GeZr6C6Sn (R3m)

This crystal was modelled from GeSi6C6Sn (R3m; itself made from SiC by substitution) by replacing Si by Zr.

How was it computed?
VASP relaxed the cell in r2SCAN, with PBE PAW potentials (C, Ge_d, Zr_sv, Sn_d), a 520 eV cutoff, Gaussian smearing of 0.1 eV. A copy was also relaxed with PBEsol (VASP) and the machine-learned potential MACE-MPA-0.

Computing times, on virtual CPUs of a shared Intel Xeon server
Method | k-points | One run
r2SCAN (VASP) | 10×10×10 | 6.2 min on 16 CPUs
PBEsol (VASP) | 10×10×10 | 3.5 min on 16 CPUs
MACE-MPA-0 | n/a | under 1 s on 1 CPU
One run is the wall time to compute the 14-atom cell from scratch, at fixed geometry with those k-points, plus any analysis of its bands, orbitals and charges, which differs between methods.

A machine-learned potential finds that this structure, once disturbed, distorts and gains at least 93 meV per atom. The formation energy's elemental references include diamond-cubic C. The density of states is a broadened average over interpolated bands, and can be 20% or more from the value at the Fermi level itself.

Where are the atoms?
The crystal is trigonal (R3m). Its primitive cell in extended XYZ format, in Å:
14
Lattice="3.5579 0 0 -1.7789 -3.0812 0 0 2.0541 -22.5264" pbc="T T T"
C 0 0 -0.117
C 1.779 -1.027 -3.1
C 0 -2.054 -6.083
C 0 0 -9.059
C 1.779 1.027 -16.738
C 0 0 -19.704
Zr 0 0 -2.343
Zr 1.779 -1.027 -5.317
Zr 0 -2.054 -8.284
Zr 0 0 -11.13
Zr 1.779 -1.027 -16.015
Zr 0 0 -21.931
Ge 1.779 -1.027 -13.272
Sn 1.779 1.027 -18.961

What does the calculation predict?
Property | Method and value
Formation energy (eV/atom) | r2SCAN gives −0.208, PBEsol gives −0.034, MACE-MPA-0 gives −0.069
Volume per atom (Å³) | r2SCAN gives 17.64, PBEsol gives 17.23, MACE-MPA-0 gives 17.63
Density of states within 0.4 eV of E_F (states/eV per atom) | r2SCAN gives 0.22, PBEsol gives 0.27

It has no band gap in r2SCAN, and the states at the Fermi level are mainly Zr d.

What is known of its stability?
At 0 K, MACE-MPA-0 finds a vibration that is very soft or unstable.